Computed properties of TaNb2P3 (Cm)

The starting structure is that of NbP (I4_1md), with 1/3 of the Nb replaced by Ta in one ordered arrangement.

How was it computed?
We optimised the atoms and lattice with plane-wave PBE, keeping the symmetry. For comparison we relaxed it with the machine-learned potential PET-OMat-S+D3(BJ).

Computing times, on virtual CPUs of a shared Intel Xeon (Granite Rapids) server
Method | k-points | One run
PBE | 7×7×3 | 2.6 min on 1 CPU
r2SCAN | 7×7×3 | 66 s on 1 CPU
PET-OMat-S+D3(BJ) | n/a | 1 s on 1 CPU
One run is the wall time to compute the 12-atom cell from scratch, at fixed geometry with those k-points, plus any analysis of its bands, orbitals and charges, which differs between methods.

The formation energy's elemental references include orthorhombic P.

Where are the atoms?
Monoclinic, Cm (No. 8), with a = 11.906 Å, b = 3.335 Å, c = 10.054 Å, β = 106.3°
P 2a (0.0826, 0, 0.0275), 2a (0.8326, 0, 0.1108), 2a (0.0832, 0, 0.3611), 2a (0.8324, 0, 0.4440), 2a (0.0828, 0, 0.6943), 2a (0.8325, 0, 0.7774)
Nb 2a (0.5003, 0, 0.1673), 2a (0.5001, 0, 0.5001), 2a (0.5001, 0, 0.8332), 2a (0.2499, 0, 0.9166)
Ta 2a (0.2496, 0, 0.2495), 2a (0.2497, 0, 0.5834)

Ta has 6 P at 2.54 to 2.55 Å; Nb has 6 P at 2.54 to 2.55 Å.

What is known of its stability?
At 0 K, PBE finds no imaginary vibration at the zone centre.

What does the calculation predict?
Property | PBE | PET-OMat-S+D3(BJ)
Formation energy (eV/atom) | −1.013 | −1.044
Volume per atom (Å³) | 15.97 | 15.57
Bulk modulus (GPa) | 194 | 204
Highest TO phonon at Γ (cm⁻¹) | 406 | 425

It has no band gap in PBE. The hybrid PBE0+D3(BJ) in a DFT program has no result, as its electronic state failed the program's own checks.